Tetragonal Pb2Sn2Se3Te from first principles

The starting structure is that of Pb4SSe3 (P4/mmm), with S replaced by Te and half of the Pb replaced by Sn in one ordered arrangement.

How was it computed?
We optimised the atoms and lattice with plane-wave r2SCAN in VASP, keeping the symmetry. We then ran the hybrid HSE06 (VASP) on the result. For comparison we relaxed it with PBEsol (VASP).

Computing times, on virtual CPUs of a shared Intel Xeon server
Method | k-points | One run
r2SCAN (VASP) | 9×9×3 | not given
r2SCAN (GPAW) | 9×9×3 | 5.8 min on 4 CPUs
PBEsol (VASP) | 9×9×3 | not given
TASK (VASP) | 9×9×3 | not given
LAK (VASP) | 9×9×3 | not given
B1WC (VASP) | 5×5×2 | not given
HSE06 (VASP) | 10×10×4 | not given
One run is the wall time to compute the 8-atom cell from scratch, at fixed geometry with those k-points, plus any analysis of its bands, orbitals and charges, which differs between methods. HSE06 (VASP) takes its exact exchange from every second k-point along each axis. Semilocal runs correct the energies, forces and stresses of B1WC (VASP) for a coarse k-mesh, and a single run's time leaves them out.

A machine-learned potential finds that this structure, once disturbed, distorts and gains at least 5 meV per atom. Spin-orbit coupling is left out of the properties listed below, though the crystal holds Pb and Te.

Where are the atoms?
The crystal is tetragonal (P4mm). Its primitive cell in JSON:
{"lattice_angstrom": [[4.3869, 0.0, 0.0], [0.0, 4.3869, 0.0], [0.0, 0.0, 12.5983]], "species": ["Se", "Se", "Se", "Sn", "Sn", "Te", "Pb", "Pb"], "fractional": [[0.5, 0.5, 0.2337], [0.0, 0.0, 0.9981], [0.5, 0.5, 0.7487], [0.0, 0.0, 0.2415], [0.5, 0.5, 0.012], [0.0, 0.0, 0.4832], [0.0, 0.0, 0.7649], [0.5, 0.5, 0.518]]}

What is known of its stability?
At 0 K, the machine-learned potential PET-OMAD-S finds it unstable, with imaginary vibration at the zone centre (down to 52i cm⁻¹).

What does the calculation predict?
Method | Band gap (eV) | Formation energy (eV/atom) | Volume per atom (Å³) | Harmonic-mean hole mass (m_e)
r2SCAN | 0.55 | −0.473 | 30.31 | 0.26
HSE06 | 0.66 | n/a | n/a | n/a
PBEsol | n/a | −0.419 | 28.88 | n/a

In r2SCAN the gap is nearly direct; the valence edge is mainly Se p and Sn s. TASK in the program VASP disagrees on the band gap, giving 0.97 eV.